Relaxed structures: ScHfTaO6

One point defect at a time was put into ScHfTaO6: Sc vacancy; Hf vacancy; Ta vacancy. The perfect cell has 36 atoms. Its lattice was held, and the atoms relaxed.

ScHfTaO6 (P42nm), relaxed in r2SCAN:
{"group": "P4_2nm", "cell": {"a": 4.789, "c": 9.481}, "sites": [["Hf", "2a", 0, 0, 0.8328], ["O", "4c", 0.1904, 0.8096, 0.0072], ["O", "4c", 0.1931, 0.8069, 0.3247], ["O", "4c", 0.2046, 0.7954, 0.6697], ["Sc", "2a", 0, 0, 0.4999], ["Ta", "2a", 0, 0, 0.167]]}

ScHfTaO6 (P42nm), relaxed in PBEsol:
{"group": "P4_2nm", "cell": {"a": 4.781, "c": 9.446}, "sites": [["Hf", "2a", 0, 0, 0.3328], ["O", "4c", 0.191, 0.191, 0.5071], ["O", "4c", 0.1931, 0.1931, 0.8251], ["O", "4c", 0.2041, 0.2041, 0.1694], ["Sc", "2a", 0, 0, 0.9998], ["Ta", "2a", 0, 0, 0.667]]}

A neutral Sc vacancy in ScHfTaO6 (P42nm), 36-atom cell, spin-polarized, relaxed in r2SCAN:
35
Lattice="-4.789 4.789 0 -4.789 -4.789 0 4.789 0 9.4807" pbc="T T T"
Sc -4.789 0 0.006
O -3.313 -1.476 0.063
O -6.265 1.476 0.063
O -1.58 1.58 0.064
O -3.209 3.209 0.064
Ta -2.395 -2.395 1.53
O -5.767 -0.978 1.627
O -3.811 0.978 1.627
Ta -2.395 2.395 1.667
O -3.747 -3.747 1.764
O -1.042 -1.042 1.764
O -3.328 -1.461 3.075
Hf 0 0 3.086
O -6.25 1.461 3.075
O -1.466 1.466 3.114
O -3.323 3.323 3.114
Hf -4.789 0 3.209
Sc -2.395 -2.395 4.71
O -5.71 -0.921 4.783
O -0.916 -0.916 4.818
O -3.868 0.921 4.783
O 0.916 0.916 4.818
Sc -2.395 2.395 4.772
O -1.42 -3.369 6.302
O -3.369 -1.42 6.302
O 1.408 -1.408 6.348
Ta 0 0 6.295
O -1.408 1.408 6.348
Ta -4.789 0 6.424
O -3.813 0.976 7.682
O -0.976 3.813 7.682
Hf -2.395 -2.395 7.817
O -0.922 -0.922 7.809
O 0.922 0.922 7.809
Hf -2.395 2.395 7.913

A neutral Sc vacancy in ScHfTaO6 (P42nm), 36-atom cell, spin-polarized, relaxed in PBEsol (doubtful):
35
Lattice="-4.7806 4.7806 0 -4.7806 -4.7806 0 4.7806 0 9.4457" pbc="T T T"
Sc -4.781 0 0.006
O -3.312 -1.469 0.065
O -6.249 1.469 0.065
O -1.564 1.564 0.064
O -3.216 3.216 0.064
Ta -2.39 -2.39 1.541
O -5.755 -0.975 1.616
O -3.806 0.975 1.616
Ta -2.39 2.39 1.645
O -3.744 -3.744 1.741
O -1.036 -1.036 1.741
O -3.324 -1.457 3.074
Hf 0 0 3.058
O -6.237 1.457 3.074
O -1.464 1.464 3.106
O -3.317 3.317 3.106
Hf -4.781 0 3.197
Sc -2.39 -2.39 4.685
O -5.704 -0.923 4.768
O -0.918 -0.918 4.798
O -3.857 0.923 4.768
O 0.918 0.918 4.798
Sc -2.39 2.39 4.755
O -1.419 -3.361 6.28
O -3.361 -1.419 6.28
O 1.405 -1.405 6.323
Ta 0 0 6.266
O -1.405 1.405 6.323
Ta -4.781 0 6.402
O -3.803 0.978 7.655
O -0.978 3.803 7.655
Hf -2.39 -2.39 7.805
O -0.922 -0.922 7.784
O 0.922 0.922 7.784
Hf -2.39 2.39 7.894

A neutral Hf vacancy in ScHfTaO6 (P42nm), 36-atom cell, spin-polarized, relaxed in r2SCAN:
35
Lattice="-4.789 4.789 0 -4.789 -4.789 0 4.789 0 9.4807" pbc="T T T"
Sc -4.745 0.061 0.007
O -3.35 -1.525 0.144
O -6.33 1.455 0.144
O -1.492 1.468 0.052
O -3.338 3.313 0.052
O -1.303 -1.286 1.049
O -3.97 -3.953 1.575
O -5.75 -0.945 1.562
O -3.822 0.983 1.619
Ta -2.386 2.419 1.565
Ta -2.698 -2.682 1.735
O -3.36 -1.5 3.107
Hf -4.803 0.003 3.144
O -6.306 1.446 3.107
O -1.553 1.611 3.105
O -3.194 3.253 3.105
Sc -2.237 -2.221 4.749
O -5.688 -0.883 4.837
O -3.878 0.928 4.78
Sc -2.389 2.416 4.799
O -0.839 -0.822 4.851
O 1.072 1.088 5.14
Ta -4.765 0.041 6.304
Ta -0.063 -0.046 6.322
O -1.354 -3.296 6.353
O 1.4 -1.426 6.415
O -3.313 -1.337 6.353
O -1.443 1.416 6.415
O -3.856 0.949 7.846
O -0.929 3.876 7.752
Hf -2.411 -2.394 7.9
O -0.916 -0.899 7.898
O 0.94 0.957 7.861
Hf -2.379 2.426 7.901
Sc -4.803 0.002 9.438

A neutral Hf vacancy in ScHfTaO6 (P42nm), 36-atom cell, spin-polarized, relaxed in PBEsol:
35
Lattice="-4.7806 4.7806 0 -4.7806 -4.7806 0 4.7806 0 9.4457" pbc="T T T"
O -3.374 -1.53 0.132
O -6.327 1.423 0.132
O -1.474 1.473 0.065
O -3.324 3.323 0.065
O -1.286 -1.269 1.034
O -3.949 -3.933 1.571
O -5.743 -0.946 1.586
O -3.81 0.987 1.595
Ta -2.377 2.42 1.564
Ta -2.668 -2.651 1.716
O -3.342 -1.477 3.089
Hf -4.768 0.029 3.126
O -6.274 1.455 3.089
O -1.565 1.581 3.108
O -3.216 3.232 3.108
Sc -2.33 -2.314 4.747
O -5.673 -0.876 4.806
O -3.857 0.94 4.779
Sc -2.371 2.426 4.789
O -0.923 -0.906 4.924
O 1.023 1.039 5.01
Ta 0.023 0.04 6.215
O -1.367 -3.315 6.341
O -3.331 -1.351 6.341
Ta -4.753 0.044 6.286
O 1.421 -1.407 6.393
O -1.423 1.437 6.393
O -0.925 3.872 7.732
O -3.847 0.95 7.812
Hf -2.377 -2.361 7.883
O -0.912 -0.895 7.866
O 0.95 0.966 7.856
Hf -2.37 2.427 7.892
Sc 0.032 0.048 9.412
Sc 4.767 0.003 9.427

A neutral Ta vacancy in ScHfTaO6 (P42nm), 36-atom cell, spin-polarized, relaxed in r2SCAN:
35
Lattice="-4.789 4.789 0 -4.789 -4.789 0 4.789 0 9.4807" pbc="T T T"
O -3.358 3.372 0.128
O -6.187 1.31 0.427
O -3.941 -3.701 1.513
Ta -2.49 -2.391 1.533
Ta -2.387 2.373 1.545
O -5.648 -1.141 1.593
O -1.05 -0.939 1.61
O -3.778 0.899 1.67
O -3.299 3.426 2.909
Hf -0.081 0.035 3.141
O -6.307 1.452 3.133
O -1.549 1.489 3.112
O -3.267 -1.44 3.203
Hf -4.876 -0.047 3.172
O -3.52 -3.522 4.251
Sc -2.586 2.499 4.636
O -5.822 -0.857 4.828
O -0.509 -0.944 4.75
O -4.038 0.992 4.793
Sc -2.026 -2.146 4.853
O -1.531 1.369 5.991
O -3.378 -1.358 6.222
Ta -4.832 0.033 6.348
O -1.49 -3.347 6.507
O -2.99 3.01 6.649
O -3.81 0.883 7.799
O -0.844 3.717 7.783
Hf -2.76 -2.426 7.868
Hf -1.806 1.784 7.928
O 0.405 1.235 8.016
O -1.491 -0.584 8.156
O 1.642 -1.579 9.431
O 3.139 1.443 9.421
Sc 0.167 -0.142 9.472
Sc 4.689 0.036 9.464

A neutral Ta vacancy in ScHfTaO6 (P42nm), 36-atom cell, spin-polarized, relaxed in PBEsol:
35
Lattice="-4.7806 4.7806 0 -4.7806 -4.7806 0 4.7806 0 9.4457" pbc="T T T"
O -3.367 3.372 0.138
O -6.144 1.311 0.461
O -3.937 -3.682 1.518
Ta -2.48 -2.367 1.536
O -5.614 -1.165 1.571
O -1.05 -0.91 1.617
Ta -2.371 2.347 1.557
O -3.766 0.884 1.65
O -3.289 3.462 2.841
Hf -4.865 -0.074 3.149
O -6.274 1.447 3.109
O -1.577 1.496 3.145
O -3.235 -1.421 3.195
Hf -0.074 0.081 3.167
O -3.475 -3.568 4.259
Sc -2.724 2.567 4.637
O -0.379 -1.08 4.7
Sc -2.014 -2.17 4.82
O -5.84 -0.858 4.804
O -4.031 0.96 4.766
O -1.589 1.442 5.946
O -3.362 -1.35 6.169
Ta -4.851 0.014 6.317
O -1.484 -3.335 6.488
O -2.969 2.946 6.645
Hf -2.736 -2.362 7.842
O -3.817 0.862 7.778
O -0.832 3.702 7.767
Hf -1.818 1.753 7.914
O 0.405 1.267 7.991
O -1.513 -0.539 8.14
O 1.649 -1.592 9.371
Sc 0.146 -0.16 9.396
Sc 4.67 0.044 9.439
O 3.142 1.459 9.372
